Relaxed structures: Sb4S3Te3

Sheets with different numbers of (001) layers were taken from layered Sb4S3Te3, stacked as in the bulk. Indices refer to the conventional cell of the ordered crystal (P1). Each sheet stands free in vacuum, and its atoms and in-plane lattice relaxed.

Sb4S3Te3 (Cm), relaxed in PBE+D3(BJ) (VASP):
{"group": "Cm", "cell": {"a": 19.717, "b": 4.085, "c": 6.964, "beta": 99.64}, "sites": [["S", "2a", 0.1719, 0, 0.4084], ["S", "2a", 0.3382, 0, 0.1028], ["S", "2a", 0.4994, 0, 0.4955], ["Sb", "2a", 0.0959, 0.5, 0.2244], ["Sb", "2a", 0.0998, 0, 0.6892], ["Sb", "2a", 0.3917, 0, 0.789], ["Sb", "2a", 0.4123, 0.5, 0.3037], ["Te", "2a", 0.0016, 0, 0.9942], ["Te", "2a", 0.1877, 0.5, 0.9165], ["Te", "2a", 0.3015, 0.5, 0.5762]]}

A sheet of Sb4S3Te3 (Cm), 1 layer, relaxed in PBE+D3(BJ) (VASP):
10
Lattice="4.059 0.0044 0 -0.0076 6.9844 0 0 0 20.4814" pbc="T T F"
Te 2.023 5.751 6.506
S -0.003 2.337 6.751
Sb 2.028 1.26 8.204
Sb -0.005 4.462 8.219
S 2.026 3.448 10.117
Te -0.008 6.961 10.086
Sb -0.003 2.393 11.847
Sb 2.023 5.873 12.224
S 2.028 1.232 13.275
Te -0.005 4.708 13.992

A sheet of Sb4S3Te3 (Cm), 2 layers, relaxed in PBE+D3(BJ) (VASP):
20
Lattice="4.0706 0.0038 0 -0.0088 6.9773 0 0 0 30.2667" pbc="T T F"
Te 2.018 5.744 6.521
S 4.056 2.339 6.765
Sb 2.022 1.258 8.207
Sb 4.054 4.465 8.236
S 2.02 3.458 10.143
Te 4.049 6.963 10.089
Sb 4.053 2.407 11.846
Sb 2.015 5.868 12.218
S 2.022 1.245 13.286
Te 4.051 4.693 13.985
Te 4.053 0.465 16.249
S 2.013 3.954 16.548
Sb 4.049 2.919 18.03
Sb 2.009 6.14 17.958
Te 2.015 1.619 19.867
S 4.048 5.118 19.904
Sb 2.004 4.062 21.623
Sb 4.05 0.554 22.007
S 4.049 2.9 23.049
Te 2.008 6.352 23.762
